Relaxed structures: HfZr3P4

One point defect at a time was put into HfZr3P4: Zr vacancy; P-on-Hf antisite; C interstitial. The perfect cell has 32 atoms. Its lattice was held, and the atoms relaxed.

HfZr3P4 (Pm-3m), relaxed in PBEsol:
{"group": "Pm-3m", "cell": {"a": 5.22}, "sites": [["Hf", "1a", 0, 0, 0], ["P", "1b", 0.5, 0.5, 0.5], ["P", "3d", 0, 0, 0.5], ["Zr", "3c", 0, 0.5, 0.5]]}

HfZr3P4 (Pm-3m), relaxed in r2SCAN+SOC:
{"group": "Pm-3m", "cell": {"a": 5.273}, "sites": [["Hf", "1a", 0, 0, 0], ["P", "1b", 0.5, 0.5, 0.5], ["P", "3d", 0, 0, 0.5], ["Zr", "3c", 0, 0.5, 0.5]]}

A neutral Zr vacancy in HfZr3P4 (Pm-3m), 32-atom cell, relaxed in r2SCAN:
{"group": "I4/mmm", "cell": {"a": 10.548, "c": 10.548}, "sites": [["Hf", "8h", 0.2485, 0.2485, 0.5], ["P", "4d", 0, 0.5, 0.25], ["P", "4e", 0, 0, 0.2554], ["P", "8f", 0.25, 0.25, 0.25], ["P", "8i", 0, 0.25, 0], ["P", "8j", 0, 0.2443, 0.5], ["Zr", "2a", 0, 0, 0], ["Zr", "4c", 0, 0.5, 0], ["Zr", "16n", 0, 0.2489, 0.2509]]}

A neutral Zr vacancy in HfZr3P4 (Pm-3m), 32-atom cell, relaxed in PBEsol:
{"group": "I4/mmm", "cell": {"a": 10.44, "c": 10.44}, "sites": [["Hf", "8h", 0.2492, 0.2492, 0.5], ["P", "4d", 0, 0.5, 0.25], ["P", "4e", 0, 0, 0.2586], ["P", "8f", 0.25, 0.25, 0.25], ["P", "8i", 0, 0.25, 0], ["P", "8j", 0, 0.2411, 0.5], ["Zr", "2a", 0, 0, 0], ["Zr", "4c", 0, 0.5, 0], ["Zr", "16n", 0, 0.2495, 0.2503]]}

A neutral Zr vacancy in HfZr3P4 (Pm-3m), 32-atom cell, relaxed in r2SCAN+SOC:
{"group": "I4/mmm", "cell": {"a": 10.546, "c": 10.546}, "sites": [["Hf", "8h", 0.2486, 0.2486, 0.5], ["P", "4d", 0, 0.5, 0.25], ["P", "4e", 0, 0, 0.2555], ["P", "8f", 0.25, 0.25, 0.25], ["P", "8i", 0, 0.25, 0], ["P", "8j", 0, 0.2442, 0.5], ["Zr", "2a", 0, 0, 0], ["Zr", "4c", 0, 0.5, 0], ["Zr", "16n", 0, 0.2489, 0.2509]]}

A neutral P-on-Hf antisite in HfZr3P4 (Pm-3m), 32-atom cell, relaxed in r2SCAN:
{"group": "Im-3m", "cell": {"a": 10.548}, "sites": [["Hf", "6b", 0, 0, 0.5], ["P", "2a", 0, 0, 0], ["P", "8c", 0.25, 0.25, 0.25], ["P", "12d", 0, 0.25, 0.5], ["P", "12e", 0, 0, 0.2337], ["Zr", "24h", 0, 0.2546, 0.2546]]}

A neutral P-on-Hf antisite in HfZr3P4 (Pm-3m), 32-atom cell, relaxed in PBEsol:
{"group": "Im-3m", "cell": {"a": 10.44}, "sites": [["Hf", "6b", 0, 0, 0.5], ["P", "2a", 0, 0, 0], ["P", "8c", 0.25, 0.25, 0.25], ["P", "12d", 0, 0.25, 0.5], ["P", "12e", 0, 0, 0.2318], ["Zr", "24h", 0, 0.2545, 0.2545]]}

A neutral P-on-Hf antisite in HfZr3P4 (Pm-3m), 32-atom cell, relaxed in r2SCAN+SOC:
{"group": "Im-3m", "cell": {"a": 10.546}, "sites": [["Hf", "6b", 0, 0, 0.5], ["P", "2a", 0, 0, 0], ["P", "8c", 0.25, 0.25, 0.25], ["P", "12d", 0, 0.25, 0.5], ["P", "12e", 0, 0, 0.2337], ["Zr", "24h", 0, 0.2546, 0.2546]]}

A neutral C interstitial in HfZr3P4 (Pm-3m), 32-atom cell, relaxed in r2SCAN:
33
Lattice="5.274 5.274 5.274 -5.274 5.274 -5.274 -5.274 5.274 5.274" pbc="T T T"
Hf -5.228 5.297 -5.142
Zr -2.712 5.303 -2.608
P -7.854 7.878 -2.58
P -5.337 5.4 -2.5
P -5.256 7.874 0.018
Zr -2.608 7.922 -0.012
Hf -5.26 10.475 0.014
Zr -2.553 2.646 0.051
P -2.49 5.284 0.052
P 0.016 7.937 0.11
Zr -7.915 7.976 0.074
Hf -5.058 5.246 0.216
Zr -2.75 10.516 2.524
Zr 0.074 2.702 2.633
P -2.706 7.814 2.568
Zr -2.56 5.207 2.714
P 0.054 5.359 2.666
Zr -5.286 7.922 2.666
P 2.604 7.942 2.696
P -5.34 10.558 2.667
Zr -5.223 13.194 2.721
P -5.222 5.284 2.784
Zr -0.098 8.064 2.817
C -1.256 9.869 4.018
P 2.667 5.284 5.208
Zr -2.457 8.064 5.176
P -2.5 10.674 5.211
P -2.608 5.359 5.328
P -5.164 7.937 5.29
Hf -5.142 10.571 5.32
P 0.147 7.797 5.421
Zr -2.608 10.577 7.836
P -2.578 7.942 7.878

A neutral C interstitial in HfZr3P4 (Pm-3m), 32-atom cell, relaxed in PBEsol:
33
Lattice="5.22 5.22 5.22 -5.22 5.22 -5.22 -5.22 5.22 5.22" pbc="T T T"
Hf -5.186 5.239 -5.078
Zr -2.691 5.246 -2.569
P -5.301 5.369 -2.452
P -7.763 7.779 -2.543
P -5.215 7.77 0.005
Zr -2.596 7.839 -0.024
Hf -5.215 10.357 0.005
Zr -2.512 2.618 0.061
P -2.446 5.229 0.057
Zr -7.842 7.928 0.081
P 0.006 7.853 0.119
Hf -4.983 5.159 0.237
P -2.682 7.724 2.538
Zr -2.746 10.383 2.474
Zr 0.081 2.708 2.598
P 0.063 5.327 2.63
Zr -5.244 7.839 2.624
P -5.304 10.448 2.635
Zr -2.526 5.144 2.694
P 2.569 7.86 2.677
Zr -5.159 13.058 2.708
P -5.163 5.229 2.774
Zr -0.094 7.991 2.785
C -1.247 9.76 3.973
P 2.635 5.228 5.136
Zr -2.435 7.991 5.126
P -2.452 10.589 5.139
P -5.101 7.853 5.226
P -2.59 5.327 5.283
Hf -5.078 10.459 5.254
P 0.15 7.709 5.37
Zr -2.569 10.466 7.749
P -2.543 7.86 7.789

A neutral C interstitial in HfZr3P4 (Pm-3m), 32-atom cell, relaxed in r2SCAN+SOC:
33
Lattice="5.273 5.273 5.273 -5.273 5.273 -5.273 -5.273 5.273 5.273" pbc="T T T"
Hf -5.227 5.296 -5.142
Zr -2.711 5.302 -2.608
P -7.852 7.877 -2.579
P -5.335 5.4 -2.5
P -5.255 7.872 0.018
Zr -2.608 7.921 -0.013
Hf -5.259 10.472 0.014
Zr -2.552 2.646 0.051
P -2.49 5.283 0.052
P 0.016 7.936 0.111
Zr -7.914 7.976 0.073
Hf -5.057 5.243 0.216
Zr -2.749 10.514 2.524
Zr 0.073 2.702 2.632
P -2.705 7.813 2.568
Zr -2.56 5.205 2.713
P 0.054 5.359 2.666
Zr -5.286 7.921 2.665
P 2.603 7.941 2.696
P -5.339 10.555 2.667
Zr -5.222 13.192 2.721
P -5.221 5.283 2.783
Zr -0.098 8.063 2.817
C -1.255 9.869 4.018
P 2.667 5.282 5.207
Zr -2.456 8.063 5.175
P -2.5 10.673 5.211
P -2.607 5.359 5.327
P -5.162 7.936 5.289
Hf -5.142 10.569 5.319
P 0.147 7.794 5.42
Zr -2.608 10.575 7.835
P -2.577 7.941 7.876
